Relaxed structures: RuCoAl2

One point defect at a time was put into RuCoAl2: Al-on-Co antisite; Ru vacancy; Al-on-Ru antisite. The perfect cell has 32 atoms. Its lattice was held, and the atoms relaxed.

A neutral Al-on-Co antisite in RuCoAl2 (P4/mmm), 32-atom cell, relaxed in r2SCAN (VASP):
{"group": "I4/mmm", "cell": {"a": 8.25, "c": 11.605}, "sites": [["Al", "2a", 0, 0, 0], ["Al", "16n", 0, 0.2468, 0.3781], ["Al", "16n", 0, 0.2618, 0.1246], ["Co", "2b", 0, 0, 0.5], ["Co", "4c", 0, 0.5, 0], ["Co", "8h", 0.2489, 0.2489, 0], ["Ru", "4d", 0, 0.5, 0.25], ["Ru", "4e", 0, 0, 0.2394], ["Ru", "8f", 0.25, 0.25, 0.25]]}

A neutral Al-on-Co antisite in RuCoAl2 (P4/mmm), 32-atom cell, relaxed in PBEsol (VASP):
{"group": "I4/mmm", "cell": {"a": 8.241, "c": 11.586}, "sites": [["Al", "2a", 0, 0, 0], ["Al", "16n", 0, 0.2468, 0.3784], ["Al", "16n", 0, 0.2622, 0.1244], ["Co", "2b", 0, 0, 0.5], ["Co", "4c", 0, 0.5, 0], ["Co", "8h", 0.2485, 0.2485, 0], ["Ru", "4d", 0, 0.5, 0.25], ["Ru", "4e", 0, 0, 0.2389], ["Ru", "8f", 0.25, 0.25, 0.25]]}

A neutral Ru vacancy in RuCoAl2 (P4/mmm), 32-atom cell, relaxed in r2SCAN (VASP):
{"group": "I4/mmm", "cell": {"a": 8.25, "c": 11.605}, "sites": [["Al", "16n", 0, 0.2503, 0.1297], ["Al", "16n", 0, 0.2518, 0.3724], ["Co", "4d", 0, 0.5, 0.25], ["Co", "4e", 0, 0, 0.2518], ["Co", "8f", 0.25, 0.25, 0.25], ["Ru", "2b", 0, 0, 0.5], ["Ru", "4c", 0, 0.5, 0], ["Ru", "8h", 0.2465, 0.2465, 0]]}

A neutral Al-on-Ru antisite in RuCoAl2 (P4/mmm), 32-atom cell, relaxed in r2SCAN (VASP):
{"group": "I4/mmm", "cell": {"a": 8.25, "c": 11.605}, "sites": [["Al", "2a", 0, 0, 0], ["Al", "16n", 0, 0.2503, 0.3745], ["Al", "16n", 0, 0.2598, 0.1348], ["Co", "4d", 0, 0.5, 0.25], ["Co", "4e", 0, 0, 0.2484], ["Co", "8f", 0.25, 0.25, 0.25], ["Ru", "2b", 0, 0, 0.5], ["Ru", "4c", 0, 0.5, 0], ["Ru", "8h", 0.2402, 0.2402, 0]]}

A neutral Al-on-Ru antisite in RuCoAl2 (P4/mmm), 32-atom cell, relaxed in PBEsol (VASP):
{"group": "I4/mmm", "cell": {"a": 8.241, "c": 11.586}, "sites": [["Al", "2a", 0, 0, 0], ["Al", "16n", 0, 0.2502, 0.3742], ["Al", "16n", 0, 0.2599, 0.1349], ["Co", "4d", 0, 0.5, 0.25], ["Co", "4e", 0, 0, 0.2482], ["Co", "8f", 0.25, 0.25, 0.25], ["Ru", "2b", 0, 0, 0.5], ["Ru", "4c", 0, 0.5, 0], ["Ru", "8h", 0.2404, 0.2404, 0]]}
